Computed properties of MnNbCl6 (P-31m)

This crystal was modelled from MnNbBr6 (P-31m; itself made from MoBr3 by substitution) by replacing Br by Cl.

How was it computed?
The geometry is from rev-vdW-DF2 (VASP, 500 eV cutoff) under symmetry constraints.

Computing times, on virtual CPUs of a shared server
Method | k-points | One run
rev-vdW-DF2 (VASP) | 7×7×6 | 3.6 min on 12 CPUs
One run is the wall time to compute the 8-atom cell from scratch, at fixed geometry with those k-points, plus any analysis of its bands, orbitals and charges, which differs between methods.

The density of states is a broadened average over interpolated bands, and can be 20% or more from the value at the Fermi level itself. The orbitals' densities at the program's own Fermi level add up to more than the rev-vdW-DF2 density of states. Two such values in three are over 10% too low, and some by half. rev-vdW-DF2 often misses the gap of magnetic compounds like this one. The formation energy's elemental references include antiferromagnetic fcc Mn. The spins were started parallel, and another order may lie lower.

Where are the atoms?
The crystal is trigonal (P-31m). Its primitive cell in fractional coordinates:
a, b, c = 6.189, 6.189, 5.88 Å; α, β, γ = 90°, 90°, 120°
Mn 0 0 0.5
Cl 0.3176 0.3176 0.7611
Cl 0.6824 0 0.7611
Cl 0.6824 0.6824 0.2389
Cl 0.3176 0 0.2389
Cl 0 0.3176 0.2389
Cl 0 0.6824 0.7611
Nb 0 0 0

What does the calculation predict?
Method | Formation energy (eV/atom) | Spin moment per atom (μB) | Volume per atom (Å³) | Density of states at E_F (states/eV per atom)
rev-vdW-DF2 | −1.314 | 0.50 | 24.38 | 0.26

It has no band gap in rev-vdW-DF2, and the states at the Fermi level are mainly Nb d.